Relaxed structures: EuZnAlP2

The Al and Zn atoms of EuZnAlP2 were arranged in different patterns on the sites that they share. All patterns used one cell of 10 atoms with 4 of these sites, and the atoms and the lattice relaxed.

EuZnAlP2 (Cm), spin-polarized, relaxed in PBE (VASP):
{"group": "Cm", "cell": {"a": 7.207, "b": 4.173, "c": 6.596, "beta": 90.04}, "sites": [["Al", "2a", 0.3389, 0, 0.3604], ["Eu", "2a", 0.0056, 0, 0.9986], ["P", "2a", 0.1725, 0.5, 0.273], ["P", "2a", 0.3388, 0, 0.7234], ["Zn", "2a", 0.1723, 0.5, 0.6516]]}
